Orthorhombic CoVO4 from first principles

This crystal was modelled from MnVO4 (Cmmm; itself made from VO2 by substitution) by replacing Mn by Co.

The geometry is from PBEsol (VASP, 520 eV cutoff) under symmetry constraints. Single-point runs followed with LAK (VASP). Values from the machine-learned potential PET-OMat-S follow a separate relaxation.

Computing times, on virtual CPUs of a shared server
Method | k-points | One run
PBEsol (VASP) | 8×8×13 | 2 min on 1 CPU
LAK (VASP) | 8×8×13 | 12 min on 1 CPU
PET-OMat-S | n/a | under 1 s on 1 CPU
One run is the wall time to compute the 6-atom cell from scratch, at fixed geometry with those k-points, plus any analysis of its bands, orbitals and charges, which differs between methods.

A machine-learned potential finds that this structure, once disturbed, distorts and gains at least 14 meV per atom. The density of states is a broadened average over interpolated bands, and can be 20% or more from the value at the Fermi level itself. The properties listed below are for a state with no moment on Co.

Formation energy (eV/atom): PBEsol gives −1.821
Volume per atom (Å³): PBEsol gives 8.98, PET-OMat-S gives 9.50
Density of states at E_F (states/eV per atom): PBEsol gives 0.50, LAK gives 0.30

It has no band gap in PBEsol, and the states at the Fermi level are mainly Co d, O p and V d.

At 0 K, PET-OMat-S finds it unstable, with imaginary vibration at the zone centre (down to 213i cm⁻¹).

The crystal is orthorhombic (Cmmm). Its primitive cell in extended XYZ format, in Å:
6
Lattice="3.1182 -3.0802 0 3.1182 3.0802 0 0 0 2.8051" pbc="T T T"
O 3.118 -1.205 0
O 3.118 1.205 0
O 4.986 0 1.403
O 1.25 0 1.403
V 0 0 0
Co 3.118 0 1.403